Computed properties of BaAlGaO4 (P1)

This crystal was derived from BaAl2O4 (C2) by replacing 50% of the Al by Ga in an ordered pattern.

How was it computed?
The DFT code relaxed the cell in PBEsol, with the DFT code's soft PAW datasets, plane waves to 420 eV, Gaussian smearing of 0.02 eV. That geometry also served for the hybrid DD-RSH-CAM+SOC. A copy was also relaxed with the hybrid HSE06.

Computing times, on virtual CPUs of a shared AMD EPYC server
Method | k-points | One run
PBEsol | 6×6×3 | 94 s on 1 CPU
r2SCAN | 6×6×3 | 76 s on 1 CPU
DD-RSH-CAM+SOC | 3×3×2 | 7.1 min on 2 CPUs
HSE06 | 3×3×2 | 65 s on 1 CPU
One run is the wall time to compute the 14-atom cell from scratch, at fixed geometry with those k-points, plus any analysis of its bands, orbitals and charges, which differs between methods. One run of DD-RSH-CAM+SOC leaves out the run for its permittivity. Semilocal runs correct the energies, forces and stresses of HSE06 for a coarse k-mesh, and a single run's time leaves them out.

DD-RSH-CAM is a range-separated dielectric-dependent hybrid on PBE, with full exact exchange at short range and a share 1/ε∞ at long range. Its range is here the published mean, and isn't fitted. By the cell's electronic permittivity in r2SCAN, 1/ε∞ is 33.0%. The HSE06 k-mesh is coarse, which can put its gap about 0.05 eV off.

Where are the atoms?
The crystal is triclinic (P1). Its primitive cell in extended XYZ format, in Å:
14
Lattice="-0.1068 -2.6217 -4.589 -0.1081 2.6235 -4.59 8.8512 -0.0023 0.1218" pbc="T T T"
O 8.728 0.999 -4.421
O 4.318 -0.909 -4.572
O 2.06 -0.501 -6.092
O 6.65 -0.528 -2.982
O 8.144 -1.389 -6.192
O 0.495 -1.296 -2.896
O 4.093 1.585 -6.096
O 4.548 1.666 -2.907
Ga 0.315 0.108 -6.105
Ga 4.842 -0.148 -2.987
Al 8.3 0.096 -2.954
Al 3.784 -0.152 -6.066
Ba 2.044 -0.024 -9.059
Ba 6.558 -0.042 -0.01

What does the calculation predict?
Property | Method and value
Band gap (eV) | PBEsol gives 3.76, HSE06 gives 5.46, DD-RSH-CAM+SOC gives 7.60
Formation energy (eV/atom) | PBEsol gives −2.669, HSE06 gives −2.734
Volume per atom (Å³) | PBEsol gives 15.21, HSE06 gives 15.44
Mean static permittivity | PBEsol gives 11.8

In PBEsol the gap is indirect; the valence edge is mainly O p.

What has been measured?
A sample of this composition has been made, with a cell that fits P6322 (Kahlenberg et al., 2002).

What is known of its stability?
At 0 K, PBEsol finds no imaginary vibration at the zone centre, though the machine-learned potential SevenNet-0 finds a vibration that is very soft or unstable.